Relaxed structures: InGaAlN3

In InGaAlN3, one In atom in 6 (site 2 of 2) was replaced by Ge, Zr or Cd. All runs used one cell of 36 atoms, in which the atoms and the lattice relaxed.

InGaAlN3 (Cm), relaxed in PBE (VASP):
{"group": "Cm", "cell": {"a": 12.228, "b": 3.293, "c": 7.855, "beta": 105.13}, "sites": [["Al", "2a", 0.3886, 0.5, 0.7749], ["Al", "2a", 0.4418, 0.5, 0.3977], ["Ga", "2a", 0.1058, 0.5, 0.7237], ["Ga", "2a", 0.2809, 0, 0.05], ["In", "2a", 0.0499, 0.5, 0.1088], ["In", "2a", 0.2248, 0, 0.4509], ["N", "2a", 0.0853, 0, 0.5742], ["N", "2a", 0.1616, 0, 0.171], ["N", "2a", 0.2664, 0.5, 0.8952], ["N", "2a", 0.3345, 0.5, 0.5305], ["N", "2a", 0.4224, 0, 0.2571], ["N", "2a", 0.4733, 0, 0.8307]]}

Ge substituting for In (site 2 of 2) in InGaAlN3 (Cm), 1 in 6, relaxed in PBE (VASP):
36
Lattice="2.0372 0 -7.5462 -6.0903 4.925 0.0202 6.0903 4.925 -0.0202" pbc="T T T"
Ga 5.329 3.307 -7.194
Ga -0.688 4.925 -7.199
Ga 5.329 6.542 -7.194
In 2.414 1.634 -6.705
Ge 2.456 4.925 -6.741
In 2.414 8.216 -6.705
N 3.528 3.44 -6.33
N -2.373 4.925 -6.251
N 3.528 6.41 -6.33
N 0.788 4.925 -5.716
N 0.518 1.643 -5.605
N 0.518 8.207 -5.605
Al 0.559 3.283 -4.557
Al 6.584 4.925 -4.559
Al 0.559 6.567 -4.557
In 3.856 3.266 -4.169
In 3.856 6.584 -4.169
In -2.266 4.925 -4.118
N 5.006 4.925 -3.56
N -1.018 3.315 -3.535
N -1.018 6.535 -3.535
N 1.908 3.29 -3.2
N -4.209 4.925 -3.188
N 1.908 6.56 -3.2
Ga 1.839 1.641 -2.084
Ga 1.876 4.925 -2.069
Ga 1.839 8.209 -2.084
Al -0.894 3.267 -1.668
Al 5.195 4.925 -1.713
Al -0.894 6.583 -1.668
N 0.017 1.637 -1.264
N 0.017 8.213 -1.264
N 0.038 4.925 -1.076
N -2.638 3.266 -0.785
N 3.465 4.925 -0.807
N -2.638 6.584 -0.785

Zr substituting for In (site 2 of 2) in InGaAlN3 (Cm), 1 in 6, relaxed in PBE (VASP):
36
Lattice="2.0556 0 -7.6154 -6.1359 4.9452 0.0229 6.1359 4.9452 -0.0229" pbc="T T T"
Ga 5.425 3.294 -7.257
Ga -0.728 4.945 -7.255
Ga 5.425 6.597 -7.257
In 2.435 1.629 -6.78
Zr 2.458 4.945 -6.79
In 2.435 8.262 -6.78
N 3.661 3.358 -6.362
N 3.661 6.533 -6.362
N -2.415 4.945 -6.306
N 0.665 4.945 -5.667
N 0.557 1.65 -5.644
N 0.557 8.24 -5.644
Al 0.527 3.289 -4.572
Al 6.648 4.945 -4.599
Al 0.527 6.602 -4.572
In 3.878 3.289 -4.185
In -2.276 4.945 -4.165
In 3.878 6.602 -4.185
N -1.062 3.306 -3.571
N 5.058 4.945 -3.591
N -1.062 6.585 -3.571
N 1.916 3.297 -3.237
N -4.229 4.945 -3.217
N 1.916 6.594 -3.237
Ga 1.855 1.646 -2.107
Ga 1.891 4.945 -2.118
Ga 1.855 8.245 -2.107
Al -0.912 3.281 -1.713
Al 5.231 4.945 -1.732
Al -0.912 6.609 -1.713
N 0.016 1.648 -1.283
N 0.016 8.242 -1.283
N 0.023 4.945 -1.224
N -2.647 3.292 -0.794
N 3.489 4.945 -0.809
N -2.647 6.599 -0.794

Cd substituting for In (site 2 of 2) in InGaAlN3 (Cm), 1 in 6, spin-polarized, relaxed in PBE (VASP):
36
Lattice="2.0569 0 -7.6069 -6.1408 4.9134 0.0226 6.1408 4.9134 -0.0226" pbc="T T T"
Ga 5.422 3.278 -7.242
Ga -0.732 4.913 -7.199
Ga 5.422 6.549 -7.242
In 2.437 1.665 -6.788
Cd 2.375 4.913 -6.765
In 2.437 8.161 -6.788
N 3.745 3.252 -6.304
N -2.468 4.913 -6.3
N 3.745 6.575 -6.304
N 0.59 1.638 -5.649
N 0.485 4.913 -5.604
N 0.59 8.188 -5.649
Al 0.511 3.281 -4.577
Al 6.679 4.913 -4.604
Al 0.511 6.546 -4.577
In 3.872 3.292 -4.187
In -2.242 4.913 -4.174
In 3.872 6.535 -4.187
N -1.077 3.258 -3.557
N 5.091 4.913 -3.587
N -1.077 6.569 -3.557
N 1.922 3.275 -3.248
N -4.206 4.913 -3.224
N 1.922 6.552 -3.248
Ga 1.875 1.638 -2.107
Ga 1.851 4.913 -2.098
Ga 1.875 8.189 -2.107
Al -0.906 3.279 -1.701
Al 5.245 4.913 -1.73
Al -0.906 6.548 -1.701
N 0.032 1.638 -1.288
N 0.021 4.913 -1.348
N 0.032 8.189 -1.288
N -2.65 3.278 -0.788
N 3.5 4.913 -0.819
N -2.65 6.548 -0.788
